Nb3MoS3Se2Te3 (Pm)

Nb3MoS3Se2Te3 was built from Mo4S3Se2Te3 (Pm; itself made from Mo2S3Se by substitution) by replacing 75% of the Mo by Nb in an ordered pattern.

PBE+D3(BJ): plane-wave DFT (VASP), gave the structure

Computing times, on virtual CPUs of a shared server
Method | k-points | One run
PBE+D3(BJ) (VASP) | 6×9×3 | 3.1 min on 4 CPUs
One run is the wall time to compute the 12-atom cell from scratch, at fixed geometry with those k-points, plus any analysis of its bands, orbitals and charges, which differs between methods.

The density of states is a broadened average over interpolated bands, and can be 20% or more from the value at the Fermi level itself. The formation energy's elemental references include the S8 molecule.

Monoclinic, Pm (No. 6), with a = 5.921 Å, b = 3.296 Å, c = 13.164 Å, β = 96.7°
S 1a (0.970, 0, 0.8692), 1a (0.905, 0, 0.6337), 1a (0.422, 0, 0.3633)
Se 1a (0.352, 0, 0.1155), 1b (0.861, 1/2, 0.1201)
Nb 1a (0.253, 0, 0.7484), 1a (0.065, 0, 0.2495), 1b (0.558, 1/2, 0.2479)
Mo 1b (0.790, 1/2, 0.7505)
Te 1b (0.487, 1/2, 0.8964), 1b (0.413, 1/2, 0.5997), 1b (0.924, 1/2, 0.4057)

Property | PBE+D3(BJ)
Formation energy (eV/atom) | −0.756
Volume per atom (Å³) | 21.26
Density of states within 0.4 eV of E_F (states/eV per atom) | 0.62

It has no band gap in PBE+D3(BJ). Local-orbital rev-vdW-DF2 in the program CP2K disagrees on the volume per atom, giving 22.96 Å³.

Its PBE+D3(BJ) energy of mixing from Mo4S3Se2Te3 and Nb4S3Se2Te3 in the Pm structure is +14 meV/atom.